Relaxed structures: Ag5Cu2

One point defect at a time was put into Ag5Cu2: Ag vacancy (site 3 of 3); Ag interstitial. The perfect cell has 35 atoms. Its lattice was held, and the atoms relaxed.

Ag5Cu2 (I4/mmm), relaxed in r2SCAN+D3(BJ)-ATM:
{"group": "I4/mmm", "cell": {"a": 2.867, "c": 26.295}, "sites": [["Ag", "2a", 0, 0, 0], ["Ag", "4e", 0, 0, 0.1572], ["Ag", "4e", 0, 0, 0.4215], ["Cu", "4e", 0, 0, 0.2762]]}

A neutral Ag vacancy (site 3 of 3) in Ag5Cu2 (I4/mmm), 35-atom cell, relaxed in r2SCAN:
{"group": "I4", "cell": {"a": 6.441, "c": 26.378}, "sites": [["Ag", "2a", 0, 0, 0.1776], ["Ag", "2a", 0, 0, 0.4436], ["Ag", "2a", 0, 0, 0.5989], ["Ag", "2a", 0, 0, 0.7575], ["Ag", "8c", 0.0983, 0.2986, 0.9437], ["Ag", "8c", 0.0985, 0.2982, 0.0986], ["Ag", "8c", 0.1, 0.3, 0.2572], ["Ag", "8c", 0.1012, 0.2996, 0.678], ["Ag", "8c", 0.1052, 0.3029, 0.5213], ["Cu", "2a", 0, 0, 0.3241], ["Cu", "2a", 0, 0, 0.8767], ["Cu", "8c", 0.0995, 0.3012, 0.8242], ["Cu", "8c", 0.1015, 0.299, 0.3769]]}

A neutral Ag vacancy (site 3 of 3) in Ag5Cu2 (I4/mmm), 35-atom cell, relaxed in PBEsol:
{"group": "I4", "cell": {"a": 6.355, "c": 26.26}, "sites": [["Ag", "2a", 0, 0, 0.1772], ["Ag", "2a", 0, 0, 0.4447], ["Ag", "2a", 0, 0, 0.5989], ["Ag", "2a", 0, 0, 0.7564], ["Ag", "8c", 0.0983, 0.2986, 0.9448], ["Ag", "8c", 0.0984, 0.2983, 0.0987], ["Ag", "8c", 0.1, 0.3001, 0.2562], ["Ag", "8c", 0.1011, 0.2996, 0.6774], ["Ag", "8c", 0.1058, 0.3027, 0.5219], ["Cu", "2a", 0, 0, 0.3233], ["Cu", "2a", 0, 0, 0.8775], ["Cu", "8c", 0.0995, 0.301, 0.8235], ["Cu", "8c", 0.1013, 0.2991, 0.3776]]}

A neutral Ag interstitial in Ag5Cu2 (I4/mmm), 35-atom cell, relaxed in r2SCAN:
36
Lattice="-5.7607 2.8804 0 -2.8804 -5.7607 0 -1.4402 4.3205 13.1892" pbc="T T T"
Ag -2.777 -2.871 0.019
Ag -4.237 -4.397 1.897
Ag -4.298 -1.312 1.885
Ag -7.117 -1.441 1.96
Ag -1.28 -1.398 1.974
Ag -4.291 1.446 1.995
Ag -2.889 -2.764 3.634
Ag -5.62 -2.925 3.768
Ag -2.803 0.039 3.988
Ag -5.78 -0.015 4.182
Ag -5.617 2.959 4.186
Cu -7.924 -0.632 5.778
Cu -1.6 1.5 5.812
Ag -4.045 -1.506 5.922
Cu -7.093 1.626 5.915
Cu -6.478 -2.274 5.952
Cu -4.276 1.243 6.035
Cu -5.917 -0.127 7.226
Cu -5.694 3.092 7.227
Cu -2.662 0.063 7.481
Cu -2.526 2.654 7.731
Cu -8.658 0.003 7.788
Ag -4.33 1.431 9.022
Ag -7.05 1.427 9.119
Ag -4.188 4.247 9.136
Ag -4.265 -1.299 9.179
Ag -7.027 4.166 9.352
Ag -2.79 2.862 11.111
Ag -5.64 5.781 11.112
Ag -5.681 0.009 11.18
Ag -5.618 2.813 11.22
Ag -8.581 2.874 11.183
Ag -9.985 1.425 13.119
Ag -7.124 4.348 13.095
Ag -4.232 4.323 13.127
Ag -7.13 1.432 13.176

A neutral Ag interstitial in Ag5Cu2 (I4/mmm), 35-atom cell, relaxed in PBEsol (doubtful: a reported test of magnetic order or of stability may not show what is said of it):
36
Lattice="-5.6837 2.8419 0 -2.8419 -5.6837 0 -1.4209 4.2628 13.1302" pbc="T T T"
Ag -2.741 -2.831 0.012
Ag -4.174 -4.336 1.877
Ag -7.019 -1.421 1.939
Ag -4.229 -1.304 1.87
Ag -1.268 -1.382 1.954
Ag -4.232 1.424 1.975
Ag -2.839 -2.737 3.617
Ag -5.536 -2.892 3.725
Ag -2.764 0.033 3.947
Ag -5.702 -0.024 4.132
Ag -5.541 2.919 4.132
Cu -7.822 -0.621 5.754
Cu -1.588 1.466 5.782
Cu -6.392 -2.254 5.879
Ag -3.989 -1.489 5.872
Cu -6.981 1.613 5.874
Cu -4.234 1.209 5.982
Cu -5.83 -0.142 7.229
Cu -5.598 3.045 7.231
Cu -2.642 0.047 7.462
Cu -2.517 2.65 7.687
Cu -8.537 0.026 7.754
Ag -4.258 1.412 9.016
Ag -6.952 1.416 9.107
Ag -4.144 4.201 9.133
Ag -4.21 -1.293 9.174
Ag -6.95 4.134 9.308
Ag -5.604 0.014 11.143
Ag -8.46 2.839 11.143
Ag -2.757 2.827 11.083
Ag -5.57 5.703 11.08
Ag -5.554 2.789 11.173
Ag -7.029 4.289 13.046
Ag -9.849 1.408 13.062
Ag -7.032 1.415 13.117
Ag -4.176 4.268 13.071

A neutral Ag interstitial in Ag5Cu2 (I4/mmm), 35-atom cell, relaxed in r2SCAN+D3(BJ)-ATM:
36
Lattice="-5.7344 2.8672 0 -2.8672 -5.7344 0 -1.4336 4.3008 13.1475" pbc="T T T"
Ag -2.765 -2.858 0.018
Ag -4.218 -4.376 1.89
Ag -4.278 -1.308 1.879
Ag -7.084 -1.435 1.952
Ag -1.275 -1.392 1.966
Ag -4.271 1.439 1.987
Ag -2.874 -2.754 3.624
Ag -5.595 -2.913 3.756
Ag -2.789 0.038 3.97
Ag -5.753 -0.015 4.16
Ag -5.591 2.945 4.165
Cu -7.887 -0.627 5.76
Cu -1.591 1.488 5.794
Cu -6.45 -2.263 5.932
Ag -4.028 -1.499 5.898
Cu -7.059 1.621 5.89
Cu -4.256 1.236 6.005
Cu -5.884 -0.121 7.21
Cu -5.666 3.071 7.212
Cu -2.655 0.059 7.459
Cu -2.518 2.645 7.705
Cu -8.617 0.008 7.762
Ag -4.308 1.425 9
Ag -7.017 1.422 9.096
Ag -4.17 4.23 9.11
Ag -4.246 -1.296 9.156
Ag -6.997 4.15 9.322
Ag -5.655 0.009 11.147
Ag -2.779 2.85 11.079
Ag -8.541 2.861 11.15
Ag -5.615 5.754 11.08
Ag -5.594 2.802 11.185
Ag -9.939 1.419 13.078
Ag -7.098 1.426 13.134
Ag -7.092 4.328 13.055
Ag -4.213 4.304 13.087
